Zr2NbSb (Ama2)

Zr2NbSb was built from Ti2NbSb (Ama2) by replacing Ti by Zr.

r2SCAN: meta-GGA DFT (our DFT code), gave the structure
HSE06: hybrid DFT (our DFT code), at the r2SCAN geometry
PBEsol: plane-wave DFT (our DFT code), relaxed for itself
SevenNet-0: machine-learned potential, relaxed for itself

Computing times, on virtual CPUs of a shared AMD EPYC server
Method | k-points | One run
r2SCAN (our DFT code) | 8×8×8 | 2.5 min on 1 CPU
PBEsol (our DFT code) | 8×8×8 | 98 s on 1 CPU
TM (VASP) | 8×8×8 | not given
LAK (VASP) | 8×8×8 | not given
HSE06 (our DFT code) | 7×7×7 | 3.6 min on 8 CPUs
SevenNet-0 | n/a | under 1 s on 1 CPU
One run is the wall time to compute the 8-atom cell from scratch, at fixed geometry with those k-points, plus any analysis of its bands, orbitals and charges, which differs between methods.

HSE06 tends to make a metal's bands too wide and its moments too large, so a GGA is often nearer to measurement. The density of states is a broadened average over interpolated bands, and can be 20% or more from the value at the Fermi level itself.

The crystal is orthorhombic (Ama2). Its primitive cell in JSON:
{"lattice_angstrom": [[5.4935, 0.0, 0.0], [0.0, 3.9392, 3.8438], [0.0, -3.9392, 3.8438]], "species": ["Zr", "Zr", "Zr", "Zr", "Nb", "Nb", "Sb", "Sb"], "fractional": [[0.0, 0.999, 0.999], [0.5, 0.999, 0.999], [0.25, 0.4915, 0.7401], [0.75, 0.7401, 0.4915], [0.25, 0.4788, 0.2439], [0.75, 0.2439, 0.4788], [0.25, 0.9902, 0.495], [0.75, 0.495, 0.9902]]}

Property | r2SCAN | HSE06 | PBEsol | SevenNet-0
Formation energy (eV/atom) | −0.397 | n/a | −0.390 | −0.327
Volume per atom (Å³) | 20.79 | n/a | 20.11 | 21.12
Bulk modulus (GPa) | n/a | n/a | 132 | 123
Density of states at E_F (states/eV per atom) | 1.21 | 1.00 | 1.37 | n/a
Shear modulus (GPa) | n/a | n/a | 26 | 41
Debye temperature from elasticity (K) | n/a | n/a | 220 | 277
Highest phonon at Γ (cm⁻¹) | n/a | n/a | 229 | 217

It has no band gap in r2SCAN, and the states at the Fermi level are mainly Zr d and Nb d. It has none in HSE06 either.

At 0 K, PBEsol finds no imaginary vibration in a supercell of 64 atoms.